Relaxed structures: Zr2IrAuSn2

In Zr2IrAuSn2, every Ir atom was replaced by Co or Rh. Each began in the structure of Zr2IrAuSn2, and the atoms and the lattice relaxed within its symmetry.

Zr2CoAuSn2 (R3m), held on the lattice of Zr2IrAuSn2, relaxed in PBEsol:
{"group": "R3m", "cell": {"a": 4.509, "c": 22.023}, "sites": [["Au", "3a", 0, 0, 0.3738], ["Co", "3a", 0, 0, 0.8779], ["Sn", "3a", 0, 0, 0.2436], ["Sn", "3a", 0, 0, 0.7569], ["Zr", "3a", 0, 0, 0.506], ["Zr", "3a", 0, 0, 0.9918]]}
